Orthorhombic Pb2ZnSnS4 from first principles

This crystal was built from Pb2CdSnS4 (Pmm2; itself made from PbS by substitution) by replacing Cd by Zn.

Method
VASP relaxed the cell in r2SCAN, with PBE PAW potentials (S, Zn, Sn_d, Pb_d), a 450 eV cutoff, Gaussian smearing of 0.1 eV. A copy was also relaxed with PBEsol (VASP) and the machine-learned potential SevenNet-0.

Computing times, on virtual CPUs of a shared Intel Xeon server
Method | k-points | One run
r2SCAN (VASP) | 9×6×4 | 3.6 min on 4 CPUs
PBEsol (VASP) | 9×6×4 | 3.1 min on 1 CPU
revPBE0 (VASP) | 5×3×3 | 4.1 min on 16 CPUs
HSE06 (VASP) | 8×6×4 | 21 min on 16 CPUs
SevenNet-0 | n/a | under 1 s on 1 CPU
One run is the wall time to compute the 8-atom cell from scratch, at fixed geometry with those k-points, plus any analysis of its bands, orbitals and charges, which differs between methods. HSE06 (VASP) takes its exact exchange from every second k-point along each axis.

A machine-learned potential finds that this structure, once disturbed, distorts and gains at least 53 meV per atom. The formation energy's elemental references include the S8 molecule. Optical values are for the mean permittivity over polarisations, from direct transitions, broadened by 0.1 eV or more, and lack excitons, local fields and phonons. They have a k-mesh of their own (14×10×6), which can leave them a few per cent off. In tests on known crystals, the index and extinction at 193 nm were typically 0.1 off, and at times 0.6.

Structure
The crystal is orthorhombic (Pmm2). Its primitive cell in POSCAR format:
Pb2ZnSnS4
1.0
3.9624 0 0
0 5.8026 0
0 0 8.4269
S Zn Sn Pb
4 1 1 2
Direct
0.5 0 0.3905
0 0.5 0.1914
0.5 0 0.8799
0 0.5 0.6109
0.5 0.5 0.3445
0 0 0.6092
0 0 0.1277
0.5 0.5 0.846

Zn has 6 S at 2.36 to 2.99 Å; Sn has 6 S at 2.71 to 3.02 Å.

Properties
Formation energy (eV/atom): r2SCAN gives −0.536, PBEsol gives −0.458, SevenNet-0 gives −0.464
Volume per atom (Å³): r2SCAN gives 24.22, PBEsol gives 22.95, SevenNet-0 gives 24.42
Reflectance at 589 nm (%): r2SCAN gives 39.6, PBEsol gives 44.6
Refractive index at 589 nm: r2SCAN gives 3.90, PBEsol gives 4.06
Extinction coefficient at 193 nm: r2SCAN gives 1.88, PBEsol gives 1.84

It has no band gap in r2SCAN.

Stability
At 0 K, SevenNet-0 finds it unstable, with imaginary vibration at the zone centre (down to 137i cm⁻¹).